Computed properties of FeTa2O6 (C2/m)

FeTa2O6 was modelled from FeNb2O6 (C2/m) by replacing Nb by Ta.

How was it computed?
VASP relaxed the cell in HSE06, with PBE PAW potentials (O, Fe, Ta_pv), a 520 eV cutoff, Gaussian smearing of 0.1 eV, 25% exact exchange screened at 0.2 1/Å, and energies, forces and stresses corrected to twice the k-points along each axis by r2SCAN's change. A copy was also relaxed with r2SCAN (VASP), the machine-learned potential MACE-MPA-0 and PBEsol (VASP).

Computing times, on virtual CPUs of a shared AMD EPYC server
Method | k-points | One run
HSE06 (VASP) | 3×3×2 | not given
PBEsol (VASP) | 10×10×6 | not given
r2SCAN (VASP) | 10×10×6 | not given
MACE-MPA-0 | n/a | under 1 s on 1 CPU
PBEsol+DMFT (w2dynamics) | 10×10×6 | 14 min on 8 CPUs
One run is the wall time to compute the 9-atom cell from scratch, at fixed geometry with those k-points, plus any analysis of its bands, orbitals and charges, which differs between methods. Semilocal runs correct the energies, forces and stresses of HSE06 (VASP) for a coarse k-mesh, and a single run's time leaves them out. DMFT's k-points and times are for primitive cells, which can have fewer atoms, and one run covers its bands and all the iterations of its loop.

The HSE06 k-mesh is coarse, which can put its gap about 0.1 eV off. The spins were started parallel, and another order may lie lower.

What does the calculation predict?
Property | HSE06 | r2SCAN | MACE-MPA-0 | PBEsol
Band gap (eV) | 3.46 | 0.90 | n/a | 0.00
Formation energy (eV/atom) | −2.655 | −2.683 | n/a | −2.395
Spin moment per atom (μB) | 0.44 | 0.44 | n/a | 0.44
Volume per atom (Å³) | 12.47 | 12.36 | 12.88 | 12.17
Bulk modulus (GPa) | n/a | n/a | 104 | n/a
Harmonic-mean electron mass (m_e) | n/a | 1.820 | n/a | n/a

Dynamical mean-field theory (PBEsol+DMFT in w2dynamics; U = 7.2 eV and J = 0.82 eV on Fe d; a static U of 8 eV on O p) describes the paramagnet at 600 K. Such results depend on U and J, and a gap is typically 0.6 eV off. The paramagnet is an insulator, whose states are 93% Fe d just below the gap and 2% just above. It has a gap of about 2.1 eV and unscreened d moments of up to 3.9 μB.

What is known of its stability?
At 0 K, MACE-MPA-0 finds no imaginary vibration in a supercell of 72 atoms.

Where are the atoms?
Monoclinic, C2/m (No. 12), with a = 9.845 Å, b = 3.780 Å, c = 6.653 Å, β = 115.0°
O 4i (0.014, 0, 0.705), 4i (0.303, 0, 0.434), 4i (0.655, 0, 0.097)
Fe 2a (0, 0, 0)
Ta 4i (0.182, 0, 0.641)

Ta has 6 O at 1.80 to 2.30 Å; Fe has 6 O at 2.02 to 2.34 Å.